Relaxed structures: SrCaAsI

In SrCaAsI, every As atom was replaced by P, Sb or Bi. Each began in the structure of SrCaAsI, and the atoms and the lattice relaxed within its symmetry.

SrCaAsI (R3m), relaxed in PBEsol (VASP):
{"group": "R3m", "cell": {"a": 4.445, "c": 22.637}, "sites": [["As", "3a", 0, 0, 0.2625], ["Ca", "3a", 0, 0, 0.5351], ["I", "3a", 0, 0, 0.7704], ["Sr", "3a", 0, 0, 0.0006]]}

SrCaAsI (R3m), relaxed in LAK (VASP):
{"group": "R3m", "cell": {"a": 4.542, "c": 23.157}, "sites": [["As", "3a", 0, 0, 0.2626], ["Ca", "3a", 0, 0, 0.5365], ["I", "3a", 0, 0, 0.7698], ["Sr", "3a", 0, 0, 0.9997]]}

SrCaAsI (R3m), relaxed in HSE12s (VASP):
{"group": "R3m", "cell": {"a": 4.503, "c": 22.997}, "sites": [["As", "3a", 0, 0, 0.2629], ["Ca", "3a", 0, 0, 0.5364], ["I", "3a", 0, 0, 0.7697], ["Sr", "3a", 0, 0, 0.9996]]}

SrCaAsI (R3m), relaxed in HSE06 (VASP):
{"group": "R3m", "cell": {"a": 4.506, "c": 23.032}, "sites": [["As", "3a", 0, 0, 0.2628], ["Ca", "3a", 0, 0, 0.5364], ["I", "3a", 0, 0, 0.7698], ["Sr", "3a", 0, 0, 0.9996]]}

SrCaPI (R3m), relaxed in PBEsol (VASP):
{"group": "R3m", "cell": {"a": 4.358, "c": 22.604}, "sites": [["Ca", "3a", 0, 0, 0.4635], ["I", "3a", 0, 0, 0.2295], ["P", "3a", 0, 0, 0.7374], ["Sr", "3a", 0, 0, 0.0011]]}

SrCaPI (R3m), relaxed in LAK (VASP):
{"group": "R3m", "cell": {"a": 4.443, "c": 23.096}, "sites": [["Ca", "3a", 0, 0, 0.4622], ["I", "3a", 0, 0, 0.2298], ["P", "3a", 0, 0, 0.7374], ["Sr", "3a", 0, 0, 0.0021]]}

SrCaPI (R3m), relaxed in HSE12s (VASP):
{"group": "R3m", "cell": {"a": 4.416, "c": 22.939}, "sites": [["Ca", "3a", 0, 0, 0.5376], ["I", "3a", 0, 0, 0.77], ["P", "3a", 0, 0, 0.2629], ["Sr", "3a", 0, 0, 0.9981]]}

SrCaSbI (R3m), relaxed in PBEsol (VASP):
{"group": "R3m", "cell": {"a": 4.684, "c": 22.692}, "sites": [["Ca", "3a", 0, 0, 0.5311], ["I", "3a", 0, 0, 0.7698], ["Sb", "3a", 0, 0, 0.2624], ["Sr", "3a", 0, 0, 0.0053]]}

SrCaSbI (R3m), relaxed in LAK (VASP):
{"group": "R3m", "cell": {"a": 4.8, "c": 23.368}, "sites": [["Ca", "3a", 0, 0, 0.5328], ["I", "3a", 0, 0, 0.7689], ["Sb", "3a", 0, 0, 0.2625], ["Sr", "3a", 0, 0, 0.0044]]}

SrCaSbI (R3m), relaxed in HSE12s (VASP):
{"group": "R3m", "cell": {"a": 4.755, "c": 23.151}, "sites": [["Ca", "3a", 0, 0, 0.5329], ["I", "3a", 0, 0, 0.7689], ["Sb", "3a", 0, 0, 0.2627], ["Sr", "3a", 0, 0, 0.0041]]}

SrCaSbI (R3m), relaxed in HSE06 (VASP):
{"group": "R3m", "cell": {"a": 4.755, "c": 23.18}, "sites": [["Ca", "3a", 0, 0, 0.533], ["I", "3a", 0, 0, 0.7689], ["Sb", "3a", 0, 0, 0.2626], ["Sr", "3a", 0, 0, 0.004]]}

SrCaBiI (R3m), relaxed in PBEsol (VASP):
{"group": "R3m", "cell": {"a": 4.746, "c": 22.728}, "sites": [["Bi", "3a", 0, 0, 0.7376], ["Ca", "3a", 0, 0, 0.47], ["I", "3a", 0, 0, 0.2304], ["Sr", "3a", 0, 0, 0.9934]]}

SrCaBiI (R3m), relaxed in LAK (VASP):
{"group": "R3m", "cell": {"a": 4.863, "c": 23.479}, "sites": [["Bi", "3a", 0, 0, 0.7375], ["Ca", "3a", 0, 0, 0.4683], ["I", "3a", 0, 0, 0.2313], ["Sr", "3a", 0, 0, 0.9942]]}

SrCaBiI (R3m), relaxed in HSE12s (VASP):
{"group": "R3m", "cell": {"a": 4.819, "c": 23.205}, "sites": [["Bi", "3a", 0, 0, 0.2627], ["Ca", "3a", 0, 0, 0.532], ["I", "3a", 0, 0, 0.7686], ["Sr", "3a", 0, 0, 0.0053]]}

SrCaBiI (R3m), relaxed in HSE06 (VASP):
{"group": "R3m", "cell": {"a": 4.817, "c": 23.242}, "sites": [["Bi", "3a", 0, 0, 0.7374], ["Ca", "3a", 0, 0, 0.4679], ["I", "3a", 0, 0, 0.2313], ["Sr", "3a", 0, 0, 0.9948]]}

SrCaPI (R3m), held on the lattice of SrCaAsI, relaxed in r2SCAN (VASP):
{"group": "R3m", "cell": {"a": 4.502, "c": 22.994}, "sites": [["Ca", "3a", 0, 0, 0.4619], ["I", "3a", 0, 0, 0.2302], ["P", "3a", 0, 0, 0.7373], ["Sr", "3a", 0, 0, 0.0021]]}

SrCaPI (R3m), held on the lattice of SrCaAsI, relaxed in PBEsol (VASP):
{"group": "R3m", "cell": {"a": 4.445, "c": 22.637}, "sites": [["Ca", "3a", 0, 0, 0.4626], ["I", "3a", 0, 0, 0.2298], ["P", "3a", 0, 0, 0.7374], ["Sr", "3a", 0, 0, 0.0016]]}

SrCaPI (R3m), held on the lattice of SrCaAsI, relaxed in LAK (VASP):
{"group": "R3m", "cell": {"a": 4.542, "c": 23.16}, "sites": [["Ca", "3a", 0, 0, 0.5388], ["I", "3a", 0, 0, 0.7697], ["P", "3a", 0, 0, 0.2627], ["Sr", "3a", 0, 0, 0.9974]]}

SrCaPI (R3m), held on the lattice of SrCaAsI, relaxed in HSE12s (VASP):
{"group": "R3m", "cell": {"a": 4.506, "c": 23.009}, "sites": [["Ca", "3a", 0, 0, 0.4615], ["I", "3a", 0, 0, 0.2305], ["P", "3a", 0, 0, 0.737], ["Sr", "3a", 0, 0, 0.0024]]}

SrCaPI (R3m), held on the lattice of SrCaAsI, relaxed in HSE06 (VASP):
{"group": "R3m", "cell": {"a": 4.506, "c": 23.033}, "sites": [["Ca", "3a", 0, 0, 0.5386], ["I", "3a", 0, 0, 0.7695], ["P", "3a", 0, 0, 0.2629], ["Sr", "3a", 0, 0, 0.9975]]}
